Relaxed structures: Pt7Co

In Pt7Co, every Co atom was replaced by Ni or Ir. Each began in the structure of Pt7Co, and the atoms and the lattice relaxed within its symmetry.

Pt7Ni (I4/mmm), spin-polarized, not the ground state, relaxed in r2SCAN (our DFT code):
{"group": "I4/mmm", "cell": {"a": 5.514, "c": 7.81}, "sites": [["Ni", "2a", 0, 0, 0], ["Pt", "2b", 0, 0, 0.5], ["Pt", "4c", 0, 0.5, 0], ["Pt", "8f", 0.25, 0.25, 0.25]]}

Pt7Ir (Fm-3m), relaxed in PBEsol (VASP):
{"group": "Fm-3m", "cell": {"a": 7.812}, "sites": [["Ir", "4a", 0, 0, 0], ["Pt", "4b", 0, 0, 0.5], ["Pt", "24d", 0, 0.25, 0.25]]}
